Sn6Ge2Te5Se3 (Immm)

Sn6Ge2Te5Se3 was derived from Sn3GeTe4 (P4/mmm) by replacing 37.5% of the Te by Se in an ordered pattern.

r2SCAN: meta-GGA DFT (VASP), gave the structure
PBEsol: plane-wave DFT (GPAW), relaxed for itself
PET-OMAD-S: machine-learned potential, relaxed for itself
SG4: plane-wave DFT (VASP), relaxed for itself

Computing times, on virtual CPUs of a shared Intel Xeon server
Method | k-points | One run
r2SCAN (VASP) | 4×4×4 | not given
r2SCAN (GPAW) | 4×4×4 | 56 min on 8 CPUs
PBEsol (GPAW) | 4×4×4 | 4.7 min on 8 CPUs
SG4 (VASP) | 4×4×4 | not given
B3LYP (VASP) | 2×2×2 | not given
HSE06 (VASP) | 2×2×2 | not given
PET-OMAD-S | n/a | under 1 s on 1 CPU
One run is the wall time to compute the 16-atom cell from scratch, at fixed geometry with those k-points, plus any analysis of its bands, orbitals and charges, which differs between methods.

A machine-learned potential finds that this structure, once disturbed, distorts and gains at least 11 meV per atom. SG4 is a GGA for solids, built on the semiclassical atom's expansion to fourth order.

Property | Method and value
Formation energy (eV/atom) | r2SCAN gives −0.216, PBEsol gives −0.263, PET-OMAD-S gives −0.273, SG4 gives −0.282
Volume per atom (Å³) | r2SCAN gives 29.04, PBEsol gives 27.83, PET-OMAD-S gives 28.05, SG4 gives 27.55

It has no band gap in r2SCAN.

At 0 K, PET-OMAD-S finds it unstable, with imaginary vibration at the zone centre (down to 63i cm⁻¹).

{"space_group": "Immm (No. 71)", "abc_angstrom": [6.157, 6.158, 24.507], "angles": [90, 90, 90], "sites": [["Ge", "4i", 0, 0, 0.2438], ["Sn", "2a", 0, 0, 0], ["Sn", "2c", 0, 0, 0.5], ["Sn", "4j", 0.5, 0, 0.1277], ["Sn", "4j", 0, 0.5, 0.1214], ["Te", "2b", 0.5, 0, 0], ["Se", "2d", 0, 0.5, 0], ["Te", "4j", 0, 0.5, 0.2478], ["Se", "4i", 0, 0, 0.1265], ["Te", "4i", 0, 0, 0.3688]]}

Ge has 1 Se at 2.87 and 5 Te at 3.06 to 3.09 Å.